Relaxed structures: ScGaO3

In ScGaO3, every Sc atom was replaced by Al or In. Each began in the structure of ScGaO3, and the atoms and the lattice relaxed within its symmetry.

ScGaO3 (C2/c), relaxed in HSE06 (VASP):
{"group": "C2/c", "cell": {"a": 9.762, "b": 9.115, "c": 5.395, "beta": 100.15}, "sites": [["Ga", "8f", 0.1949, 0.4078, 0.8005], ["O", "8f", 0.1113, 0.0919, 0.1247], ["O", "8f", 0.1124, 0.2555, 0.6127], ["O", "8f", 0.1384, 0.4246, 0.1124], ["Sc", "4e", 0, 0.0963, 0.75], ["Sc", "4e", 0, 0.2811, 0.25]]}

ScGaO3 (C2/c), relaxed in PBEsol (VASP):
{"group": "C2/c", "cell": {"a": 9.745, "b": 9.081, "c": 5.385, "beta": 100.07}, "sites": [["Ga", "8f", 0.1952, 0.4073, 0.7998], ["O", "8f", 0.1107, 0.0919, 0.1243], ["O", "8f", 0.1132, 0.2539, 0.6112], ["O", "8f", 0.1378, 0.4236, 0.1124], ["Sc", "4e", 0, 0.096, 0.75], ["Sc", "4e", 0, 0.2808, 0.25]]}

ScGaO3 (C2/c), relaxed in r2SCAN (VASP):
{"group": "C2/c", "cell": {"a": 9.775, "b": 9.117, "c": 5.405, "beta": 100.06}, "sites": [["Ga", "8f", 0.1951, 0.4077, 0.8], ["O", "8f", 0.1112, 0.0919, 0.1245], ["O", "8f", 0.1133, 0.2546, 0.612], ["O", "8f", 0.138, 0.4243, 0.1118], ["Sc", "4e", 0, 0.096, 0.75], ["Sc", "4e", 0, 0.281, 0.25]]}

AlGaO3 (C2/c), relaxed in HSE06 (VASP):
{"group": "C2/c", "cell": {"a": 9.345, "b": 8.473, "c": 5.003, "beta": 98.34}, "sites": [["Al", "4e", 0, 0.0899, 0.75], ["Al", "4e", 0, 0.2652, 0.25], ["Ga", "8f", 0.1911, 0.4018, 0.7967], ["O", "8f", 0.1055, 0.2409, 0.596], ["O", "8f", 0.1067, 0.0846, 0.1156], ["O", "8f", 0.1302, 0.4092, 0.1322]]}

AlGaO3 (C2/c), relaxed in PBEsol (VASP):
{"group": "C2/c", "cell": {"a": 9.346, "b": 8.491, "c": 5.017, "beta": 98.35}, "sites": [["Al", "4e", 0, 0.0898, 0.75], ["Al", "4e", 0, 0.2654, 0.25], ["Ga", "8f", 0.1911, 0.4016, 0.7963], ["O", "8f", 0.1064, 0.0848, 0.1154], ["O", "8f", 0.1065, 0.2402, 0.5952], ["O", "8f", 0.1302, 0.4091, 0.1319]]}

InGaO3 (C2/c), relaxed in HSE06 (VASP):
{"group": "C2/c", "cell": {"a": 9.872, "b": 9.303, "c": 5.468, "beta": 100.47}, "sites": [["Ga", "8f", 0.1939, 0.4092, 0.7974], ["In", "4e", 0, 0.0943, 0.75], ["In", "4e", 0, 0.2848, 0.25], ["O", "8f", 0.1137, 0.0908, 0.13], ["O", "8f", 0.1156, 0.258, 0.6129], ["O", "8f", 0.1402, 0.4282, 0.1057]]}

InGaO3 (C2/c), relaxed in PBEsol (VASP):
{"group": "C2/c", "cell": {"a": 9.859, "b": 9.303, "c": 5.479, "beta": 100.47}, "sites": [["Ga", "8f", 0.1935, 0.4088, 0.7966], ["In", "4e", 0, 0.094, 0.75], ["In", "4e", 0, 0.2847, 0.25], ["O", "8f", 0.1135, 0.0913, 0.1305], ["O", "8f", 0.1176, 0.2561, 0.6118], ["O", "8f", 0.1397, 0.4282, 0.1047]]}

InGaO3 (C2/c), relaxed in r2SCAN (VASP):
{"group": "C2/c", "cell": {"a": 9.882, "b": 9.303, "c": 5.482, "beta": 100.41}, "sites": [["Ga", "8f", 0.1942, 0.409, 0.7965], ["In", "4e", 0, 0.0941, 0.75], ["In", "4e", 0, 0.285, 0.25], ["O", "8f", 0.1135, 0.0911, 0.1301], ["O", "8f", 0.1169, 0.2567, 0.6121], ["O", "8f", 0.1399, 0.4281, 0.1046]]}

AlGaO3 (C2/c), held on the lattice of ScGaO3, relaxed in HSE06 (VASP):
{"group": "C2/c", "cell": {"a": 9.762, "b": 9.115, "c": 5.395, "beta": 100.14}, "sites": [["Al", "4e", 0, 0.1026, 0.75], ["Al", "4e", 0, 0.2678, 0.25], ["Ga", "8f", 0.1871, 0.4068, 0.8071], ["O", "8f", 0.0983, 0.2517, 0.6021], ["O", "8f", 0.1075, 0.0886, 0.1122], ["O", "8f", 0.1308, 0.4143, 0.1328]]}

AlGaO3 (C2/c), held on the lattice of ScGaO3, relaxed in PBEsol (VASP):
{"group": "C2/c", "cell": {"a": 9.745, "b": 9.081, "c": 5.385, "beta": 100.07}, "sites": [["Al", "4e", 0, 0.0978, 0.75], ["Al", "4e", 0, 0.2669, 0.25], ["Ga", "8f", 0.1866, 0.4061, 0.8049], ["O", "8f", 0.0988, 0.2498, 0.6013], ["O", "8f", 0.1067, 0.0866, 0.1162], ["O", "8f", 0.1307, 0.4132, 0.132]]}

AlGaO3 (C2/c), held on the lattice of ScGaO3, relaxed in r2SCAN (VASP):
{"group": "C2/c", "cell": {"a": 9.775, "b": 9.118, "c": 5.405, "beta": 100.06}, "sites": [["Al", "4e", 0, 0.1002, 0.75], ["Al", "4e", 0, 0.2675, 0.25], ["Ga", "8f", 0.1868, 0.4063, 0.8062], ["O", "8f", 0.0981, 0.2505, 0.6016], ["O", "8f", 0.107, 0.0875, 0.1139], ["O", "8f", 0.1302, 0.4135, 0.1329]]}
